Relaxed structures: InGa5N4As2

In InGa5N4As2, every N atom was replaced by P or Sb. Each began in the structure of InGa5N4As2, and the atoms and the lattice relaxed within its symmetry.

InGa5P4As2 (P1), relaxed in r2SCAN:
12
Lattice="3.9584 0.0037 -5.5951 3.9597 -0.0035 5.5959 1.9798 -5.9357 2.8017" pbc="T T T"
Ga 5.94 -5.899 -2.734
P 5.931 -3.933 -1.385
As 5.93 -0.014 -1.39
Ga 3.959 -3.898 -0.029
Ga 3.958 -0.011 0.067
P 3.865 -1.987 1.336
P 8.01 -1.984 1.319
As 3.97 -5.821 1.461
Ga 1.975 -2.033 2.761
In 5.941 -2.027 2.773
P 5.947 -4.063 4.269
Ga 3.961 -3.943 5.569

InGa5P4As2 (P1), relaxed in PBEsol:
12
Lattice="3.9485 0.0036 -5.5816 3.9495 -0.0034 5.5821 1.9746 -5.9208 2.7947" pbc="T T T"
Ga 5.924 -5.884 -2.726
P 5.916 -3.923 -1.382
As 5.915 -0.014 -1.388
Ga 3.95 -3.885 -0.031
Ga 3.949 -0.011 0.068
P 3.856 -1.982 1.335
P 7.989 -1.979 1.317
As 3.959 -5.807 1.455
Ga 1.97 -2.03 2.755
In 5.926 -2.024 2.765
P 5.932 -4.051 4.258
Ga 3.949 -3.931 5.554

InGa5P4As2 (P1), relaxed in HSE06:
12
Lattice="3.9662 0.0036 -5.6065 3.9673 -0.0034 5.6071 1.9836 -5.9472 2.8071" pbc="T T T"
Ga 5.952 -5.912 -2.74
P 5.943 -3.941 -1.388
As 5.942 -0.013 -1.393
Ga 3.966 -3.906 -0.03
Ga 3.966 -0.01 0.067
P 3.876 -1.991 1.342
P 8.022 -1.988 1.325
As 3.977 -5.837 1.461
Ga 1.979 -2.037 2.767
In 5.952 -2.031 2.777
P 5.958 -4.065 4.274
Ga 3.969 -3.95 5.58

InGa5Sb4As2 (P1), relaxed in PBEsol:
12
Lattice="4.2617 -0.0061 -6.0254 4.263 0.0059 6.0262 2.1318 -6.4007 3.0066" pbc="T T T"
Ga 6.387 -2.021 -2.95
Sb 6.383 -4.269 -1.508
As 6.385 -0.013 -1.495
Ga 4.268 -0.007 -0.128
Ga 4.268 -4.371 0.07
Ga 8.521 -4.418 0.054
Sb 4.178 -2.121 1.436
Sb 8.608 -2.129 1.415
As 4.271 -6.293 1.577
In 6.398 -2.019 3.085
Sb 6.406 -4.389 4.564
Ga 6.39 -6.36 8.91

InGa5Sb4As2 (P1), relaxed in HSE06:
12
Lattice="4.2817 -0.0062 -6.0476 4.2828 0.0063 6.0482 2.1414 -6.4246 3.0174" pbc="T T T"
Ga 6.418 -2.031 -2.966
Sb 6.413 -4.287 -1.511
As 6.415 -0.012 -1.502
Ga 4.286 -0.005 -0.125
Ga 4.286 -4.386 0.068
Ga 8.562 -4.43 0.052
Sb 4.201 -2.129 1.444
Sb 8.644 -2.135 1.426
As 4.29 -6.32 1.578
In 6.427 -2.029 3.094
Sb 6.436 -4.402 4.581
Ga 6.422 -6.384 8.945
